Relaxed structures: CdHgBr4

In a sheet of CdHgBr4, every Cd atom was replaced by Zn or Pb. Each began in the structure of CdHgBr4, and the atoms and the in-plane lattice relaxed within its symmetry.

A sheet of CdHgBr4, relaxed in PBEsol (VASP):
6
Lattice="6.936 0 0 0 3.9985 0 0 0 16.1944" pbc="T T F"
Br 2.285 0 6.523
Br 5.814 1.999 6.531
Cd 0 0 8.097
Hg 3.468 1.999 8.097
Br 4.651 0 9.671
Br 1.122 1.999 9.663

A sheet of CdHgBr4, relaxed in WC (SIESTA):
6
Lattice="6.935 0 0 0 3.9985 0 0 0 16.1944" pbc="T T F"
Br 2.285 0 6.504
Br 5.812 1.999 6.513
Cd 0 0 8.097
Hg 3.467 1.999 8.097
Br 4.65 0 9.69
Br 1.123 1.999 9.682

A sheet of ZnHgBr4, relaxed in PBEsol (VASP):
6
Lattice="6.7678 0 0 0 3.8597 0 0 0 16.0977" pbc="T T F"
Br 2.082 0 6.499
Br 5.743 1.93 6.559
Zn 0 0 8.049
Hg 3.384 1.93 8.049
Br 1.025 1.93 9.538
Br 4.686 0 9.599

A sheet of ZnHgBr4, relaxed in WC (SIESTA):
6
Lattice="6.7943 0 0 0 3.8638 0 0 0 16.0977" pbc="T T F"
Br 2.115 0 6.474
Br 5.766 1.932 6.538
Zn 0 0 8.049
Hg 3.397 1.932 8.049
Br 4.679 0 9.623
Br 1.028 1.932 9.56

A sheet of PbHgBr4, unstable to distortion according to a learned potential, relaxed in PBEsol (VASP):
6
Lattice="7.3403 0 0 0 4.1758 0 0 0 16.3538" pbc="T T F"
Br 5.95 2.088 6.514
Br 2.576 0 6.597
Pb 0 0 8.177
Hg 3.67 2.088 8.177
Br 4.765 0 9.756
Br 1.39 2.088 9.84

A sheet of PbHgBr4, unstable to distortion according to a learned potential, relaxed in WC (SIESTA):
6
Lattice="7.3591 0 0 0 4.1837 0 0 0 16.3538" pbc="T T F"
Br 5.959 2.092 6.499
Br 2.584 0 6.583
Pb 0 0 8.177
Hg 3.68 2.092 8.177
Br 4.775 0 9.771
Br 1.4 2.092 9.855

A sheet of PbHgBr4, held on the lattice of CdHgBr4, relaxed in PBEsol (VASP):
6
Lattice="6.9364 0 0 0 3.9986 0 0 0 16.1944" pbc="T T F"
Br 5.658 1.999 6.299
Br 2.449 0 6.407
Pb 0 0 8.097
Hg 3.468 1.999 8.097
Br 4.488 0 9.788
Br 1.278 1.999 9.896

A sheet of PbHgBr4, held on the lattice of CdHgBr4, relaxed in WC (SIESTA):
6
Lattice="6.935 0 0 0 3.9985 0 0 0 16.1944" pbc="T T F"
Br 5.65 1.999 6.281
Br 2.448 0 6.387
Pb 0 0 8.097
Hg 3.468 1.999 8.097
Br 4.487 0 9.807
Br 1.285 1.999 9.913
